Relaxed structures: Cr4AlGeC2

In Cr4AlGeC2, every Ge atom was replaced by Sn or Pb. Each began in the structure of Cr4AlGeC2, and the atoms and the lattice relaxed within its symmetry.

Cr4AlPbC2 (P-6m2), held on the lattice of Cr4AlGeC2, spin-polarized, relaxed in PBEsol (VASP):
{"group": "P-6m2", "cell": {"a": 2.856, "c": 12.248}, "sites": [["Al", "1e", "2/3", "1/3", 0], ["C", "2g", 0, 0, 0.2406], ["Cr", "2h", "1/3", "2/3", 0.1577], ["Cr", "2i", "2/3", "1/3", 0.3208], ["Pb", "1d", "1/3", "2/3", 0.5]]}
